Relaxed structures: AgCuAsO4

In AgCuAsO4, every Ag atom was replaced by Na, In or Au. Each began in the structure of AgCuAsO4, and the atoms and the lattice relaxed within its symmetry.

AgCuAsO4 (I-4), spin-polarized, relaxed in SCAN0 (VASP):
{"group": "I-4", "cell": {"a": 5.59, "c": 6.193}, "sites": [["Ag", "2a", 0, 0, 0], ["As", "2d", 0, 0.5, 0.75], ["Cu", "2b", 0, 0, 0.5], ["O", "8g", 0.1434, 0.705, 0.5985]]}

NaCuAsO4 (I-4), spin-polarized, relaxed in PBEsol (our DFT code):
{"group": "I-4", "cell": {"a": 5.503, "c": 6.41}, "sites": [["As", "2d", 0, 0.5, 0.75], ["Cu", "2b", 0, 0, 0.5], ["Na", "2a", 0, 0, 0], ["O", "8g", 0.1555, 0.7097, 0.6056]]}

NaCuAsO4 (I-4), spin-polarized, relaxed in HSE06 (our DFT code):
{"group": "I-4", "cell": {"a": 5.459, "c": 6.704}, "sites": [["As", "2d", 0, 0.5, 0.75], ["Cu", "2b", 0, 0, 0.5], ["Na", "2a", 0, 0, 0], ["O", "8g", 0.1528, 0.7074, 0.6107]]}

InCuAsO4 (I-4), unstable to distortion according to a learned potential, relaxed in PBEsol (our DFT code) (doubtful: two programs disagree under PBEsol):
{"group": "I-4", "cell": {"a": 5.78, "c": 5.879}, "sites": [["As", "2d", 0, 0.5, 0.75], ["Cu", "2b", 0, 0, 0.5], ["In", "2a", 0, 0, 0], ["O", "8g", 0.1563, 0.6934, 0.5879]]}

AuCuAsO4 (I-4), unstable to distortion according to a learned potential, relaxed in PBEsol (our DFT code):
{"group": "I-4", "cell": {"a": 5.676, "c": 5.593}, "sites": [["As", "2d", 0, 0.5, 0.75], ["Au", "2a", 0, 0, 0], ["Cu", "2b", 0, 0, 0.5], ["O", "8g", 0.1555, 0.6918, 0.5703]]}

AuCuAsO4 (I-4), unstable to distortion according to a learned potential, relaxed in HSE06 (our DFT code):
{"group": "I-4", "cell": {"a": 5.672, "c": 5.884}, "sites": [["As", "2d", 0, 0.5, 0.75], ["Au", "2a", 0, 0, 0], ["Cu", "2b", 0, 0, 0.5], ["O", "8g", 0.1543, 0.6888, 0.5816]]}

InCuAsO4 (I-4), held on the lattice of AgCuAsO4, relaxed in r2SCAN (our DFT code):
{"group": "I-4", "cell": {"a": 5.667, "c": 5.891}, "sites": [["As", "2d", 0, 0.5, 0.75], ["Cu", "2b", 0, 0, 0.5], ["In", "2a", 0, 0, 0], ["O", "8g", 0.1612, 0.6908, 0.5889]]}

InCuAsO4 (I-4), held on the lattice of AgCuAsO4, relaxed in PBEsol (our DFT code):
{"group": "I-4", "cell": {"a": 5.631, "c": 5.837}, "sites": [["As", "2d", 0, 0.5, 0.75], ["Cu", "2b", 0, 0, 0.5], ["In", "2a", 0, 0, 0], ["O", "8g", 0.1623, 0.6955, 0.587]]}

InCuAsO4 (I-4), held on the lattice of AgCuAsO4, relaxed in HSE06 (our DFT code) (doubtful: it relaxed to a cell whose proportions differ from the given one's by over 8%):
{"group": "I-4", "cell": {"a": 5.59, "c": 6.488}, "sites": [["As", "2d", 0, 0.5, 0.75], ["Cu", "2b", 0, 0, 0.5], ["In", "2a", 0, 0, 0], ["O", "8g", 0.1725, 0.6862, 0.6058]]}
